Relaxed structures: Al4Se3S

In strained Al4Se3S, one Al atom in 16 (site 2 of 4) was replaced by Cd or Pb. All runs used one cell of 32 atoms, in which the atoms and the lattice normal to the strained plane relaxed.

Al4Se3S (P3m1), under +3% of biaxial strain in the (0001) plane, relaxed in PBE+D3(BJ) (VASP):
{"group": "P3m1", "cell": {"a": 3.794, "c": 15.855}, "sites": [["Al", "1b", "1/3", "2/3", 0.0782], ["Al", "1b", "1/3", "2/3", 0.9168], ["Al", "1c", "2/3", "1/3", 0.4248], ["Al", "1c", "2/3", "1/3", 0.5863], ["S", "1b", "1/3", "2/3", 0.646], ["Se", "1a", 0, 0, 0.1503], ["Se", "1a", 0, 0, 0.8448], ["Se", "1b", "1/3", "2/3", 0.3528]]}

Cd substituting for Al (site 2 of 4) in Al4Se3S (P3m1), under +3% of biaxial strain in the (0001) plane, 1 in 16, spin-polarized, relaxed in PBE+D3(BJ) (VASP):
{"group": "P3m1", "cell": {"a": 7.589, "c": 15.696}, "sites": [["Al", "1a", 0, 0, 0.5993], ["Al", "1c", "2/3", "1/3", 0.08], ["Al", "1c", "2/3", "1/3", 0.9167], ["Al", "3d", 0.0025, 0.5013, 0.5833], ["Al", "3d", 0.0112, 0.5056, 0.4192], ["Al", "3d", 0.1663, 0.3325, 0.0799], ["Al", "3d", 0.1663, 0.3326, 0.9168], ["Cd", "1a", 0, 0, 0.4341], ["S", "1c", "2/3", "1/3", 0.6422], ["S", "3d", 0.1689, 0.3379, 0.6497], ["Se", "1b", "1/3", "2/3", 0.151], ["Se", "1b", "1/3", "2/3", 0.8449], ["Se", "1c", "2/3", "1/3", 0.3561], ["Se", "3d", 0.1712, 0.3423, 0.3467], ["Se", "3d", 0.3335, 0.1667, 0.844], ["Se", "3d", 0.3335, 0.1668, 0.1523]]}

Pb substituting for Al (site 2 of 4) in Al4Se3S (P3m1), under +3% of biaxial strain in the (0001) plane, 1 in 16, relaxed in PBE+D3(BJ) (VASP):
{"group": "P3m1", "cell": {"a": 7.589, "c": 15.917}, "sites": [["Al", "1a", 0, 0, 0.6157], ["Al", "1c", "2/3", "1/3", 0.077], ["Al", "1c", "2/3", "1/3", 0.9159], ["Al", "3d", 0.004, 0.502, 0.4224], ["Al", "3d", 0.1658, 0.3316, 0.0769], ["Al", "3d", 0.1661, 0.3322, 0.9163], ["Al", "3d", 0.5013, 0.0025, 0.5836], ["Pb", "1a", 0, 0, 0.4402], ["S", "1c", "2/3", "1/3", 0.6436], ["S", "3d", 0.171, 0.3419, 0.6491], ["Se", "1b", "1/3", "2/3", 0.1473], ["Se", "1b", "1/3", "2/3", 0.8454], ["Se", "1c", "2/3", "1/3", 0.3535], ["Se", "3d", 0.1754, 0.3507, 0.346], ["Se", "3d", 0.3334, 0.1667, 0.8438], ["Se", "3d", 0.3337, 0.1668, 0.1491]]}
